Hexagonal CuTiGe from first principles

The starting structure is a calculated one from the Alexandria database (agm002190994).

Our DFT code relaxed the cell in r2SCAN, with our DFT code's soft PAW datasets, plane waves to 500 eV, Gaussian smearing of 0.1 eV. That geometry also served for the hybrid HSE06 (our DFT code). A copy was also relaxed with PBEsol (our DFT code) and the machine-learned potential PET-OMAD-S.

Computing times, on virtual CPUs of a shared AMD EPYC server
Method | k-points | One run
r2SCAN (our DFT code) | 11×11×7 | 57 s on 1 CPU
r2SCAN (VASP) | 11×11×7 | not given
PBEsol (our DFT code) | 11×11×7 | 38 s on 1 CPU
OFR2 (VASP) | 11×11×7 | not given
r2SCAN+SOC (our DFT code) | 11×11×7 | 97 s on 1 CPU
HSE06 (our DFT code) | 10×10×7 | 40 s on 8 CPUs
PET-OMAD-S | n/a | under 1 s on 1 CPU
One run is the wall time to compute the 6-atom cell from scratch, at fixed geometry with those k-points, plus any analysis of its bands, orbitals and charges, which differs between methods.

HSE06 tends to make a metal's bands too wide and its moments too large, so a GGA is often nearer to measurement. The density of states is a broadened average over interpolated bands, and can be 20% or more from the value at the Fermi level itself.

data_CuTiGe
_symmetry_space_group_name_H-M 'P63mc'
_symmetry_Int_Tables_number 186
_cell_length_a 4.091
_cell_length_b 4.091
_cell_length_c 5.935
_cell_angle_alpha 90
_cell_angle_beta 90
_cell_angle_gamma 120
loop_
_atom_site_label
_atom_site_fract_x
_atom_site_fract_y
_atom_site_fract_z
Ti1 0 0 0.0021
Cu1 0.3333 0.6667 0.2099
Ge1 0.6667 0.3333 0.2683

Property | r2SCAN | HSE06 | PBEsol | PET-OMAD-S
Formation energy (eV/atom) | −0.426 | n/a | −0.462 | −0.474
Volume per atom (Å³) | 14.33 | n/a | 14.06 | 14.10
Bulk modulus (GPa) | n/a | n/a | 145 | 135
Density of states at E_F (states/eV per atom) | 0.43 | 0.30 | 0.46 | n/a
Shear modulus (GPa) | n/a | n/a | 82 | 75
Debye temperature from elasticity (K) | n/a | n/a | 462 | 443
Highest phonon at Γ (cm⁻¹) | n/a | n/a | 280 | 276

It has no band gap in r2SCAN, and the states at the Fermi level are mainly Ti d. It has none in HSE06 either.

At 0 K, PBEsol finds no imaginary vibration at the zone centre.